Relaxed structures: Pd2CuIn4

Films of Pd2CuIn4 with (10-11) faces were cut to different thicknesses. Each has the bulk's composition, and bare surfaces. Indices refer to the conventional cell of the ordered crystal (R-3m). The in-plane lattice was held at the bulk's, and all atoms relaxed.

The (10-11) surface of Pd2CuIn4 (R-3m), 3.6 Å film, relaxed in r2SCAN:
7
Lattice="4.2688 0 0 -2.1344 9.2465 0 0 0 15.7609" pbc="T T F"
In 2.134 5.662 6.898
In 0 1.859 7.215
Pd 0 7.038 7.793
Cu 2.134 0.494 7.88
Pd 2.134 3.196 7.968
In 2.134 8.375 8.545
In 0 4.572 8.863

The (10-11) surface of Pd2CuIn4 (R-3m), 3.6 Å film, relaxed in PBEsol:
7
Lattice="4.2424 0 0 -2.1212 9.1817 0 0 0 15.7609" pbc="T T F"
In 2.121 5.613 6.894
In 0 1.849 7.211
Pd 0 6.994 7.773
Cu 2.121 0.49 7.88
Pd 2.121 3.168 7.988
In 2.121 8.313 8.55
In 0 4.549 8.867

The (10-11) surface of Pd2CuIn4 (R-3m), 7.3 Å film, relaxed in r2SCAN:
14
Lattice="4.2688 0 0 -2.1344 9.2465 0 0 0 19.4022" pbc="T T F"
In 2.134 5.784 6.92
In 0 1.471 7.016
Pd 2.134 3.015 7.528
Pd 0 7.035 8.102
Cu 2.134 0.401 8.17
In 0 4.277 8.645
In 2.134 8.382 9.207
In 2.134 2.345 10.195
In 0 6.45 10.757
Cu 0 1.079 11.232
Pd 0 3.693 11.3
Pd 2.134 7.713 11.874
In 2.134 0.01 12.386
In 2.134 4.943 12.482

The (10-11) surface of Pd2CuIn4 (R-3m), 7.3 Å film, relaxed in PBEsol:
14
Lattice="4.2424 0 0 -2.1212 9.1817 0 0 0 19.4022" pbc="T T F"
In 2.121 5.744 6.941
In 0 1.456 7.066
Pd 2.121 3.002 7.528
Pd 0 6.99 8.1
Cu 2.121 0.404 8.215
In 0 4.252 8.652
In 2.121 8.305 9.215
In 2.121 2.347 10.188
In 0 6.4 10.75
Cu 0 1.066 11.187
Pd 0 3.662 11.303
Pd 2.121 7.651 11.874
In 2.121 0.014 12.337
In 2.121 4.908 12.461

The (10-11) surface of Pd2CuIn4 (R-3m), 10.9 Å film, relaxed in r2SCAN:
21
Lattice="4.2688 0 0 -2.1344 9.2465 0 0 0 23.0435" pbc="T T F"
In 0 1.477 6.987
In 2.134 5.866 7.09
Pd 2.134 3.017 7.526
Cu 2.134 0.405 8.058
Pd 0 7.095 8.153
In 0 4.307 8.543
In 2.134 8.502 9.29
In 2.134 2.119 10.193
In 0 6.412 10.758
Pd 0 3.579 11.147
Cu 0 0.987 11.522
Pd 2.134 7.642 11.897
In 2.134 4.809 12.285
In 0 9.103 12.85
In 0 2.719 13.753
In 2.134 6.914 14.5
Pd 2.134 4.126 14.89
Cu 2.134 1.569 14.985
Pd 0 8.205 15.517
In 0 5.355 15.954
In 0 0.497 16.056

The (10-11) surface of Pd2CuIn4 (R-3m), 10.9 Å film, relaxed in PBEsol:
21
Lattice="4.2424 0 0 -2.1212 9.1817 0 0 0 23.0435" pbc="T T F"
In 0 1.471 7.003
In 2.121 5.824 7.118
Pd 2.121 3.002 7.536
Cu 2.121 0.404 8.06
Pd 0 7.051 8.171
In 0 4.276 8.567
In 2.121 8.453 9.304
In 2.121 2.095 10.19
In 0 6.368 10.764
Pd 0 3.551 11.149
Cu 0 0.98 11.522
Pd 2.121 7.592 11.894
In 2.121 4.774 12.279
In 0 9.047 12.854
In 0 2.69 13.739
In 2.121 6.866 14.477
Pd 2.121 4.092 14.872
Cu 2.121 1.557 14.983
Pd 0 8.14 15.507
In 0 5.318 15.926
In 0 0.489 16.04
